Relaxed structures: LiCu2AgZrSe4

Shear strain was applied to LiCu2AgZrSe4 between [001] and [100]. The strain is the decrease of the right angle between them, in hundredths of a radian. Only the atoms relaxed in the strained cells.

LiCu2AgZrSe4 (P-42m), relaxed in PBEsol (VASP):
{"group": "P-42m", "cell": {"a": 5.76, "c": 6.066}, "sites": [["Ag", "1d", 0.5, 0.5, 0], ["Cu", "2f", 0, 0.5, 0.5], ["Li", "1a", 0, 0, 0], ["Se", "4n", 0.2409, 0.2409, 0.2713], ["Zr", "1b", 0.5, 0.5, 0.5]]}

LiCu2AgZrSe4 (P-42m), +1.5% shear strain between [001] and [100], relaxed in HSE06 (VASP):
{"group": "P2", "cell": {"a": 5.862, "b": 5.861, "c": 6.171, "beta": 90.86}, "sites": [["Ag", "1c", 0.5, 0.4965, 0], ["Cu", "1b", 0, 0.4998, 0.5], ["Cu", "1d", 0.5, 0.0011, 0.5], ["Li", "1a", 0, 0.9969, 0], ["Se", "2e", 0.2433, 0.2465, 0.273], ["Se", "2e", 0.2476, 0.7556, 0.7252], ["Zr", "1d", 0.5, 0.5014, 0.5]]}

LiCu2AgZrSe4 (P-42m), +1.5% shear strain between [001] and [100], relaxed in PBEsol (VASP):
{"group": "P2", "cell": {"a": 5.76, "b": 5.759, "c": 6.066, "beta": 90.86}, "sites": [["Ag", "1c", 0.5, 0.4975, 0], ["Cu", "1b", 0, 0.4999, 0.5], ["Cu", "1d", 0.5, 0.0015, 0.5], ["Li", "1a", 0, 0.9937, 0], ["Se", "2e", 0.2387, 0.2424, 0.27], ["Se", "2e", 0.2431, 0.7606, 0.7275], ["Zr", "1d", 0.5, 0.5015, 0.5]]}

LiCu2AgZrSe4 (P-42m), +1.5% shear strain between [001] and [100], relaxed in r2SCAN (VASP):
{"group": "P2", "cell": {"a": 5.819, "b": 5.818, "c": 6.143, "beta": 90.86}, "sites": [["Ag", "1c", 0.5, 0.4951, 0], ["Cu", "1b", 0, 0.5006, 0.5], ["Cu", "1d", 0.5, 0.0008, 0.5], ["Li", "1a", 0, 0.9979, 0], ["Se", "2e", 0.2398, 0.2431, 0.2727], ["Se", "2e", 0.2444, 0.7589, 0.7263], ["Zr", "1d", 0.5, 0.5016, 0.5]]}

LiCu2AgZrSe4 (P-42m), +3% shear strain between [001] and [100], relaxed in HSE06 (VASP):
{"group": "P2", "cell": {"a": 5.862, "b": 5.861, "c": 6.171, "beta": 91.72}, "sites": [["Ag", "1c", 0.5, 0.4935, 0], ["Cu", "1b", 0, 0.4996, 0.5], ["Cu", "1d", 0.5, 0.0023, 0.5], ["Li", "1a", 0, 0.9922, 0], ["Se", "2e", 0.2413, 0.2478, 0.2718], ["Se", "2e", 0.2496, 0.7569, 0.7242], ["Zr", "1d", 0.5, 0.503, 0.5]]}

LiCu2AgZrSe4 (P-42m), +3% shear strain between [001] and [100], relaxed in PBEsol (VASP):
{"group": "P2", "cell": {"a": 5.76, "b": 5.759, "c": 6.067, "beta": 91.72}, "sites": [["Ag", "1c", 0.5, 0.4948, 0], ["Cu", "1b", 0, 0.4998, 0.5], ["Cu", "1d", 0.5, 0.003, 0.5], ["Li", "1a", 0, 0.9874, 0], ["Se", "2e", 0.2364, 0.2438, 0.2688], ["Se", "2e", 0.2453, 0.7621, 0.7263], ["Zr", "1d", 0.5, 0.5031, 0.5]]}

LiCu2AgZrSe4 (P-42m), +3% shear strain between [001] and [100], relaxed in r2SCAN (VASP):
{"group": "P2", "cell": {"a": 5.819, "b": 5.818, "c": 6.143, "beta": 91.72}, "sites": [["Ag", "1c", 0.5, 0.4925, 0], ["Cu", "1b", 0, 0.501, 0.5], ["Cu", "1d", 0.5, 0.003, 0.5], ["Li", "1a", 0, 0.9888, 0], ["Se", "2e", 0.2373, 0.2449, 0.2714], ["Se", "2e", 0.2469, 0.7608, 0.7251], ["Zr", "1d", 0.5, 0.5033, 0.5]]}

LiCu2AgZrSe4 (P-42m), +4.5% shear strain between [001] and [100], relaxed in HSE06 (VASP):
{"group": "P2", "cell": {"a": 5.863, "b": 5.861, "c": 6.172, "beta": 92.58}, "sites": [["Ag", "1c", 0.5, 0.4906, 0], ["Cu", "1b", 0, 0.4995, 0.5], ["Cu", "1d", 0.5, 0.0038, 0.5], ["Li", "1a", 0, 0.9867, 0], ["Se", "2e", 0.2391, 0.2492, 0.2706], ["Se", "2e", 0.2518, 0.7582, 0.7231], ["Zr", "1d", 0.5, 0.5045, 0.5]]}

LiCu2AgZrSe4 (P-42m), +4.5% shear strain between [001] and [100], relaxed in PBEsol (VASP):
{"group": "P2", "cell": {"a": 5.761, "b": 5.759, "c": 6.068, "beta": 92.58}, "sites": [["Ag", "1c", 0.5, 0.4922, 0], ["Cu", "1b", 0, 0.4998, 0.5], ["Cu", "1d", 0.5, 0.0045, 0.5], ["Li", "1a", 0, 0.981, 0], ["Se", "2e", 0.2341, 0.2453, 0.2674], ["Se", "2e", 0.2476, 0.7636, 0.7252], ["Zr", "1d", 0.5, 0.5047, 0.5]]}

LiCu2AgZrSe4 (P-42m), +4.5% shear strain between [001] and [100], relaxed in r2SCAN (VASP):
{"group": "P2", "cell": {"a": 5.82, "b": 5.818, "c": 6.144, "beta": 92.58}, "sites": [["Ag", "1c", 0.5, 0.4894, 0], ["Cu", "1b", 0, 0.5018, 0.5], ["Cu", "1d", 0.5, 0.0049, 0.5], ["Li", "1a", 0, 0.9806, 0], ["Se", "2e", 0.2348, 0.2466, 0.2702], ["Se", "2e", 0.2494, 0.7625, 0.7241], ["Zr", "1d", 0.5, 0.5049, 0.5]]}
